Relaxed structures: Sr

In pure Sr, every Sr atom was replaced by Be, Mg or Cd. Each began in the structure of Sr, and the atoms and the lattice relaxed within its symmetry.

Cd (P63/mmc), relaxed in PBEsol (VASP):
{"group": "P6_3/mmc", "cell": {"a": 2.931, "c": 5.714}, "sites": [["Cd", "2c", "1/3", "2/3", 0.25]]}

Cd (P63/mmc), relaxed in PBE (GPAW):
{"group": "P6_3/mmc", "cell": {"a": 2.985, "c": 5.913}, "sites": [["Cd", "2c", "1/3", "2/3", 0.25]]}
